Crystal record: La3YAu4Ge4 (C2/m)

La3YAu4Ge4 was built from LaAuGe (P63/mmc) by replacing 25% of the La by Y in an ordered pattern.

We optimised the atoms and lattice with plane-wave r2SCAN, keeping the symmetry. We then ran the hybrid HSE06 on the result. For comparison we relaxed it with PBEsol and the machine-learned potential PET-OMAD-S.

Computing times, on virtual CPUs of a shared AMD EPYC server
Method | k-points | One run
r2SCAN | 8×8×8 | 3.2 min on 4 CPUs
PBEsol | 8×8×8 | 2.6 min on 2 CPUs
HSE06 | 8×8×8 | 2.3 min on 16 CPUs
PET-OMAD-S | n/a | under 1 s on 1 CPU
One run is the wall time to compute the 12-atom cell from scratch, at fixed geometry with those k-points, plus any analysis of its bands, orbitals and charges, which differs between methods.

HSE06 tends to make a metal's bands too wide and its moments too large, so a GGA is often nearer to measurement. The density of states is a broadened average over interpolated bands, and can be 20% or more from the value at the Fermi level itself.

The crystal is monoclinic, C2/m (No. 12), with a = 18.036 Å, b = 4.451 Å, c = 7.716 Å, β = 115.3°. Its sites are Ge 4i (0.1282, 0, 0.797), 4i (0.6249, 0, 0.290); Y 2a (0, 0, 0); La 2d (0, 1/2, 1/2), 4i (0.2491, 0, 0.247); Au 4i (0.3845, 0, 0.049), 4i (0.1184, 0, 0.449).

Property | r2SCAN | HSE06 | PBEsol | PET-OMAD-S
Formation energy (eV/atom) | −0.955 | n/a | −0.885 | −0.912
Volume per atom (Å³) | 23.34 | n/a | 22.54 | 22.52
Bulk modulus (GPa) | n/a | n/a | n/a | 86
Density of states within 0.4 eV of E_F (states/eV per atom) | 0.41 | 0.35 | 0.48 | n/a

It has no band gap in r2SCAN. It has none in HSE06 either.

At 0 K, PET-OMAD-S finds it unstable, with imaginary vibration at the zone centre (down to 50i cm⁻¹). Its r2SCAN energy of mixing from LaAuGe and YAuGe in the P63/mmc structure is +4 meV/atom.